Relaxed structures: MgAg

Films of MgAg with (10-10) faces were cut to different thicknesses. Each has the bulk's composition, and bare surfaces. Indices refer to the conventional cell of the ordered crystal (R-3m). On the cubic axes of the simpler crystal in which Mg and Ag aren't told apart, (10-10) is of the type {211}. The in-plane lattice was held at the bulk's, and all atoms relaxed.

The (10-10) surface of MgAg (R-3m), 3.5 Å film, relaxed in PBEsol (VASP):
8
Lattice="3.0135 0 0 0 13.8019 0 0 0 15.6099" pbc="T T F"
Mg 1.507 9.632 6.538
Ag 1.507 2.445 6.661
Mg 0 4.648 7.448
Ag 1.507 6.987 7.547
Ag 0 11.415 8.063
Mg 1.507 13.754 8.162
Ag 0 2.155 8.949
Mg 0 8.771 9.072

The (10-10) surface of MgAg (R-3m), 4.3 Å film, relaxed in PBEsol (VASP):
10
Lattice="3.0135 0 0 0 13.8019 0 0 0 16.4798" pbc="T T F"
Mg 0 5.122 6.712
Mg 1.507 9.355 6.945
Ag 1.507 2.817 7.071
Ag 0 11.701 7.154
Mg 1.507 0 8.24
Ag 1.507 6.901 8.24
Ag 0 2.101 9.326
Ag 1.507 10.985 9.409
Mg 1.507 4.447 9.534
Mg 0 8.68 9.768

The (10-10) surface of MgAg (R-3m), 5.2 Å film, relaxed in PBEsol (VASP):
12
Lattice="3.0135 0 0 0 13.8019 0 0 0 17.3498" pbc="T T F"
Ag 1.507 3.098 6.508
Mg 1.507 0.293 7.007
Mg 0 5.254 7.298
Mg 1.507 9.499 7.422
Ag 0 11.831 7.483
Ag 0 2.107 8.652
Ag 1.507 7.094 8.698
Ag 1.507 11.173 9.867
Mg 0 13.505 9.928
Mg 1.507 3.947 10.052
Mg 0 8.908 10.343
Ag 0 6.103 10.841

The (10-10) surface of MgAg (R-3m), 6.1 Å film, relaxed in PBEsol (VASP):
14
Lattice="3.0135 0 0 0 13.8019 0 0 0 18.2198" pbc="T T F"
Mg 1.507 9.3 6.495
Ag 1.507 2.578 6.805
Mg 0 4.843 7.253
Ag 0 11.477 7.475
Mg 1.507 0.004 7.991
Ag 1.507 6.959 8.251
Ag 0 2.3 9.11
Mg 0 9.201 9.11
Ag 1.507 11.444 9.969
Mg 1.507 4.597 10.229
Ag 0 6.925 10.745
Mg 0 13.559 10.967
Ag 1.507 2.023 11.415
Mg 1.507 9.102 11.725
